Relaxed structures: MnFe4Ni15

The amount of Mo in MnFe4Ni15 was varied, by putting it in place of one Fe atom (site 1 of 2) in cells of 40 and 20 atoms. In each cell the atoms and the lattice relaxed.

MnFe4Ni15 (P4/mmm), spin-polarized, relaxed in HSE06:
{"group": "P4/mmm", "cell": {"a": 3.568, "c": 17.746}, "sites": [["Fe", "2g", 0, 0, 0.1998], ["Fe", "2g", 0, 0, 0.4001], ["Mn", "1a", 0, 0, 0], ["Ni", "1c", 0.5, 0.5, 0], ["Ni", "2e", 0, 0.5, 0.5], ["Ni", "2h", 0.5, 0.5, 0.2026], ["Ni", "2h", 0.5, 0.5, 0.4007], ["Ni", "4i", 0, 0.5, 0.103], ["Ni", "4i", 0, 0.5, 0.3012]]}

MnFe4Ni15 (P4/mmm), spin-polarized, relaxed in HISS:
{"group": "P4/mmm", "cell": {"a": 3.564, "c": 17.72}, "sites": [["Fe", "2g", 0, 0, 0.2001], ["Fe", "2g", 0, 0, 0.4002], ["Mn", "1a", 0, 0, 0], ["Ni", "1c", 0.5, 0.5, 0], ["Ni", "2e", 0, 0.5, 0.5], ["Ni", "2h", 0.5, 0.5, 0.2029], ["Ni", "2h", 0.5, 0.5, 0.4008], ["Ni", "4i", 0, 0.5, 0.1032], ["Ni", "4i", 0, 0.5, 0.3013]]}

Mo substituting for Fe (site 1 of 2) in MnFe4Ni15 (P4/mmm), 12.5% Mo, spin-polarized, relaxed in r2SCAN:
{"group": "I4mm", "cell": {"a": 4.992, "c": 35.332}, "sites": [["Fe", "2a", 0, 0, 0.2009], ["Fe", "2a", 0, 0, 0.3002], ["Fe", "2a", 0, 0, 0.3995], ["Fe", "2a", 0, 0, 0.6003], ["Fe", "2a", 0, 0, 0.7019], ["Fe", "2a", 0, 0, 0.8002], ["Fe", "2a", 0, 0, 0.8994], ["Mn", "2a", 0, 0, 0.4983], ["Mn", "2a", 0, 0, 0.9992], ["Mo", "2a", 0, 0, 0.1002], ["Ni", "4b", 0, 0.5, 0.101], ["Ni", "4b", 0, 0.5, 0.2009], ["Ni", "4b", 0, 0.5, 0.3], ["Ni", "4b", 0, 0.5, 0.3988], ["Ni", "4b", 0, 0.5, 0.4993], ["Ni", "8c", 0.248, 0.248, 0.5504], ["Ni", "8c", 0.2481, 0.2481, 0.6515], ["Ni", "8c", 0.2496, 0.2496, 0.948], ["Ni", "8c", 0.2497, 0.2497, 0.2506], ["Ni", "8c", 0.25, 0.25, 0.3495]]}

Mo substituting for Fe (site 1 of 2) in MnFe4Ni15 (P4/mmm), 12.5% Mo, spin-polarized, relaxed in PBEsol:
{"group": "I4mm", "cell": {"a": 4.959, "c": 35.002}, "sites": [["Fe", "2a", 0, 0, 0.2009], ["Fe", "2a", 0, 0, 0.3003], ["Fe", "2a", 0, 0, 0.3996], ["Fe", "2a", 0, 0, 0.6003], ["Fe", "2a", 0, 0, 0.7019], ["Fe", "2a", 0, 0, 0.8002], ["Fe", "2a", 0, 0, 0.8994], ["Mn", "2a", 0, 0, 0.4982], ["Mn", "2a", 0, 0, 0.9993], ["Mo", "2a", 0, 0, 0.1], ["Ni", "4b", 0, 0.5, 0.1006], ["Ni", "4b", 0, 0.5, 0.2009], ["Ni", "4b", 0, 0.5, 0.3001], ["Ni", "4b", 0, 0.5, 0.3991], ["Ni", "4b", 0, 0.5, 0.4994], ["Ni", "8c", 0.2482, 0.2482, 0.5501], ["Ni", "8c", 0.2484, 0.2484, 0.6512], ["Ni", "8c", 0.2494, 0.2494, 0.9483], ["Ni", "8c", 0.2496, 0.2496, 0.2506], ["Ni", "8c", 0.2499, 0.2499, 0.3496]]}

Mo substituting for Fe (site 1 of 2) in MnFe4Ni15 (P4/mmm), 25% Mo, spin-polarized, relaxed in r2SCAN:
20
Lattice="3.5386 0 0 0 3.5386 0 0 0 17.7089" pbc="T T T"
Ni 1.769 0 1.765
Ni 0 1.769 1.765
Mo 0 0 3.551
Ni 1.769 1.769 3.581
Ni 1.769 0 5.384
Ni 0 1.769 5.384
Ni 1.769 1.769 7.134
Fe 0 0 7.173
Ni 1.769 0 8.891
Ni 0 1.769 8.891
Fe 0 0 10.642
Ni 1.769 1.769 10.633
Ni 1.769 0 12.379
Ni 0 1.769 12.379
Fe 0 0 14.137
Ni 1.769 1.769 14.117
Ni 1.769 0 15.847
Ni 0 1.769 15.847
Mn 0 0 17.628
Ni 1.769 1.769 17.669

Mo substituting for Fe (site 1 of 2) in MnFe4Ni15 (P4/mmm), 25% Mo, spin-polarized, relaxed in PBEsol:
20
Lattice="3.5157 0 0 0 3.5157 0 0 0 17.5546" pbc="T T T"
Ni 1.758 0 1.738
Ni 0 1.758 1.738
Mo 0 0 3.519
Ni 1.758 1.758 3.536
Ni 1.758 0 5.329
Ni 0 1.758 5.329
Fe 0 0 7.121
Ni 1.758 1.758 7.075
Ni 1.758 0 8.816
Ni 0 1.758 8.816
Ni 1.758 1.758 10.547
Fe 0 0 10.556
Ni 1.758 0 12.275
Ni 0 1.758 12.275
Fe 0 0 14.013
Ni 1.758 1.758 14.003
Ni 1.758 0 15.719
Ni 0 1.758 15.719
Mn 0 0 17.464
Ni 1.758 1.758 17.513

Mo substituting for Fe (site 1 of 2) in MnFe4Ni15 (P4/mmm), 25% Mo, spin-polarized, relaxed in HSE06 (doubtful):
20
Lattice="3.5856 0 0 0 3.5856 0 0 0 17.8723" pbc="T T T"
Ni 1.793 0 1.772
Ni 0 1.793 1.772
Mo 0 0 3.576
Ni 1.793 1.793 3.629
Ni 1.793 0 5.45
Ni 0 1.793 5.45
Fe 0 0 7.213
Ni 1.793 1.793 7.212
Ni 1.793 0 8.972
Ni 0 1.793 8.972
Fe 0 0 10.741
Ni 1.793 1.793 10.73
Ni 1.793 0 12.491
Ni 0 1.793 12.491
Ni 1.793 1.793 14.234
Fe 0 0 14.28
Ni 1.793 0 15.992
Ni 0 1.793 15.992
Mn 0 0 17.807
Ni 1.793 1.793 17.821

Mo substituting for Fe (site 1 of 2) in MnFe4Ni15 (P4/mmm), 25% Mo, spin-polarized, relaxed in HISS (doubtful):
20
Lattice="3.5811 0 0 0 3.5811 0 0 0 17.8485" pbc="T T T"
Ni 1.791 0 1.772
Ni 0 1.791 1.772
Mo 0 0 3.576
Ni 1.791 1.791 3.63
Ni 1.791 0 5.447
Ni 0 1.791 5.447
Fe 0 0 7.201
Ni 1.791 1.791 7.207
Ni 1.791 0 8.96
Ni 0 1.791 8.96
Fe 0 0 10.723
Ni 1.791 1.791 10.715
Ni 1.791 0 12.471
Ni 0 1.791 12.471
Ni 1.791 1.791 14.211
Fe 0 0 14.255
Ni 1.791 0 15.966
Ni 0 1.791 15.966
Mn 0 0 17.786
Ni 1.791 1.791 17.795
